Relaxed structures: MgPd3

Superlattices of MgPd3 and MgAu3 were built with (100) interfaces. Each has n planes of Pd and then n of Au, and n was varied. Indices refer to the conventional cell of the ordered crystal (Pmmn). On the hexagonal axes of the simpler crystal in which Mg and Pd aren't told apart, (100) is of the type {0001}. Each stands free: its atoms and lattice relaxed, so the two kinds of layer share one in-plane lattice. The two pure crystals are given unstrained, in the same structure.

Mg2Pd3Au3 (Pmm2), 1 + 1 superlattice, relaxed in PBEsol (VASP):
{"group": "Pmm2", "cell": {"a": 4.576, "b": 5.667, "c": 4.909}, "sites": [["Au", "1c", 0.5, 0, 0.1749], ["Au", "2h", 0.5, 0.2542, 0.6682], ["Mg", "1a", 0, 0, 0.8335], ["Mg", "1d", 0.5, 0.5, 0.1675], ["Pd", "1b", 0, 0.5, 0.8278], ["Pd", "2g", 0, 0.2495, 0.33]]}

Mg2Pd3Au3 (P21/m), 2 + 2 superlattice, relaxed in PBEsol (VASP):
{"group": "P2_1/m", "cell": {"a": 4.896, "b": 5.655, "c": 9.218, "beta": 90.05}, "sites": [["Au", "2e", 0.1704, 0.75, 0.6292], ["Au", "4f", 0.3298, 0.5019, 0.3704], ["Mg", "2e", 0.1662, 0.25, 0.1134], ["Mg", "2e", 0.1675, 0.25, 0.6375], ["Pd", "2e", 0.1793, 0.75, 0.1215], ["Pd", "4f", 0.3317, 0.5028, 0.877]]}

MgAu3 (Pmmn), relaxed in r2SCAN (VASP):
{"group": "Pmmn", "origin": 2, "cell": {"a": 4.773, "b": 5.747, "c": 5.05}, "sites": [["Au", "2b", 0.25, 0.75, 0.1632], ["Au", "4e", 0.25, 0.5005, 0.6699], ["Mg", "2a", 0.25, 0.25, 0.1656]]}

MgAu3 (Pmmn), relaxed in PBEsol (VASP):
{"group": "Pmmn", "origin": 2, "cell": {"a": 4.733, "b": 5.708, "c": 5.008}, "sites": [["Au", "2b", 0.25, 0.75, 0.1666], ["Au", "4e", 0.25, 0.5006, 0.6701], ["Mg", "2a", 0.25, 0.25, 0.1662]]}
